Relaxed structures: TiSe2

Sheets with different numbers of (001) layers were taken from layered TiSe2, stacked as in the bulk. Each sheet stands free in vacuum, and its atoms and in-plane lattice relaxed.

TiSe2 (R-3m), relaxed in rVV10 (our DFT code):
{"group": "R-3m", "cell": {"a": 3.572, "c": 18.854}, "sites": [["Se", "6c", 0, 0, 0.2508], ["Ti", "3a", 0, 0, 0]]}

TiSe2 (R-3m), relaxed in optB88-vdW (SIESTA):
{"group": "R-3m", "cell": {"a": 3.589, "c": 19.112}, "sites": [["Se", "6c", 0, 0, 0.2523], ["Ti", "3a", 0, 0, 0]]}

A sheet of TiSe2 (R-3m), 1 layer, relaxed in r2SCAN+D3(BJ) (our DFT code):
3
Lattice="3.5392 0 0 -1.7696 3.065 0 0 0 16.1101" pbc="T T F"
Se 1.77 1.022 6.531
Ti 0 0 8.055
Se 0 2.043 9.579

A sheet of TiSe2 (R-3m), 1 layer, relaxed in rVV10 (our DFT code):
3
Lattice="3.5715 0 0 -1.7857 3.093 0 0 0 16.1101" pbc="T T F"
Se 1.786 1.031 6.5
Ti 0 0 8.055
Se 0 2.062 9.61

A sheet of TiSe2 (R-3m), 1 layer, relaxed in optB88-vdW (SIESTA):
3
Lattice="3.585 0 0 -1.7925 3.1047 0 0 0 16.1101" pbc="T T F"
Se 1.793 1.035 6.505
Ti 0 0 8.055
Se 0 2.07 9.606

A sheet of TiSe2 (R-3m), 2 layers, relaxed in r2SCAN+D3(BJ) (our DFT code):
6
Lattice="3.5353 0 0 -1.7677 3.0618 0 0 0 22.3932" pbc="T T F"
Se 1.768 1.025 6.542
Ti 0 0.005 8.069
Se 0 2.046 9.591
Se 0 0.001 12.802
Ti 0 2.042 14.324
Se 1.768 1.021 15.851

A sheet of TiSe2 (R-3m), 2 layers, relaxed in rVV10 (our DFT code):
6
Lattice="3.5713 0 0 -1.7857 3.0927 0 0 0 22.3932" pbc="T T F"
Se 1.786 1.036 6.489
Ti 0 0.004 8.046
Se 0 2.066 9.601
Se 0 0.001 12.793
Ti 0 2.063 14.347
Se 1.786 1.032 15.905

A sheet of TiSe2 (R-3m), 2 layers, relaxed in optB88-vdW (SIESTA):
6
Lattice="3.5876 0 0 -1.7938 3.1066 0 0 0 22.3932" pbc="T T F"
Se 1.794 1.039 6.464
Ti 0 0.002 8.014
Se 0 2.074 9.562
Se 0 0.002 12.831
Ti 0 2.075 14.379
Se 1.794 1.038 15.929

A sheet of TiSe2 (R-3m), 3 layers, relaxed in r2SCAN+D3(BJ) (our DFT code):
9
Lattice="3.5345 0 0 -1.7673 3.0612 0 0 0 28.6762" pbc="T T F"
Se 1.767 1.028 6.564
Ti 0 0.008 8.092
Se 0 2.048 9.613
Se 0 0.005 12.815
Ti 0 2.046 14.338
Se 1.767 1.026 15.861
Se 0 2.044 19.063
Ti 1.767 1.023 20.585
Se 0 0.003 22.113

A sheet of TiSe2 (R-3m), 3 layers, relaxed in rVV10 (our DFT code):
9
Lattice="3.5724 0 0 -1.7862 3.0938 0 0 0 28.6762" pbc="T T F"
Se 1.786 1.039 6.5
Ti 0 0.007 8.058
Se 0 2.071 9.611
Se 0 0.005 12.783
Ti 0 2.068 14.338
Se 1.786 1.037 15.894
Se 0 2.065 19.065
Ti 1.786 1.035 20.618
Se 0 0.003 22.176

A sheet of TiSe2 (R-3m), 3 layers, relaxed in optB88-vdW (SIESTA):
9
Lattice="3.588 0 0 -1.794 3.1074 0 0 0 28.6762" pbc="T T F"
Se 1.794 1.043 6.441
Ti 0 0.008 7.992
Se 0 2.078 9.539
Se 0 0.005 12.789
Ti 0 2.077 14.338
Se 1.794 1.041 15.887
Se 0 2.076 19.137
Ti 1.794 1.039 20.684
Se 0 0.004 22.235
